Crystal record: C2H8CdI2N4O2 (P21/c)

This crystal was built from C2H8CdI2N4S2 (P21/c) by replacing S by O.

How was it computed?
HSE06+D3: hybrid DFT (VASP), gave the structure
r2SCAN+D3(BJ): meta-GGA DFT (our DFT code), relaxed for itself

Computing times, on virtual CPUs of a shared AMD EPYC server
Method | k-points | One run
HSE06+D3 (VASP) | 2×2×2 | not given
r2SCAN+D3(BJ) (our DFT code) | 2×3×2 | 86 s on 4 CPUs
r2SCAN+rVV10 (VASP) | 2×3×2 | not given
DD-RSH-CAM (our DFT code) | 1×2×1 | 59 s on 4 CPUs
One run is the wall time to compute the 76-atom cell from scratch, at fixed geometry with those k-points, plus any analysis of its bands, orbitals and charges, which differs between methods. One run of DD-RSH-CAM (our DFT code) leaves out the run for its permittivity. Semilocal runs correct the energies, forces and stresses of HSE06+D3 (VASP) for a coarse k-mesh, and a single run's time leaves them out.

Spin-orbit coupling is left out of the properties listed below, though the crystal holds I. The formation energy's elemental references include diamond-cubic C and the I2 molecule. HSE06+D3 (VASP): In tests on layered crystals, this functional mostly had a layer's own lattice within 1%, but put the layers 2 to 3% too far apart. The HSE06+D3 k-mesh is coarse, which can put its gap about 0.05 eV off.

Where are the atoms?
data_C2H8CdI2N4O2
_symmetry_space_group_name_H-M 'P21/c'
_symmetry_Int_Tables_number 14
_cell_length_a 9.176
_cell_length_b 7.615
_cell_length_c 15.161
_cell_angle_alpha 90
_cell_angle_beta 92.31
_cell_angle_gamma 90
loop_
_atom_site_label
_atom_site_fract_x
_atom_site_fract_y
_atom_site_fract_z
H1 0.7165 0.3058 0.1125
H2 0.6883 0.4062 0.2133
H3 0.9413 0.3168 0.0573
H4 0.0844 0.3962 0.1177
H5 0.3093 0.3917 0.286
H6 0.134 0.4689 0.2897
H7 0.4244 0.2713 0.4075
H8 0.3392 0.236 0.0061
C1 0.1006 0.8869 0.318
C2 0.2204 0.3787 0.4058
N1 0.7577 0.3602 0.1687
N2 0.0097 0.8257 0.3814
N3 0.2279 0.435 0.3233
N4 0.3315 0.2852 0.4403
O1 0.0478 0.9625 0.2504
O2 0.1094 0.414 0.4517
Cd1 0.1277 0.9971 0.106
I1 0.2594 0.667 0.077
I2 0.3955 0.1555 0.1688

What does the calculation predict?
Band gap (eV): HSE06+D3 gives 4.06, r2SCAN+D3(BJ) gives 3.43
Formation energy (eV/atom): r2SCAN+D3(BJ) gives −0.626
Volume per atom (Å³): HSE06+D3 gives 13.93, r2SCAN+D3(BJ) gives 13.54

In HSE06+D3 the gap is nearly direct; the valence edge is mainly I p. The hybrid DD-RSH-CAM in our DFT code disagrees on the band gap, giving 5.51 eV.

What is known of its stability?
At 0 K, rVV10 in our DFT code finds no imaginary vibration at the zone centre.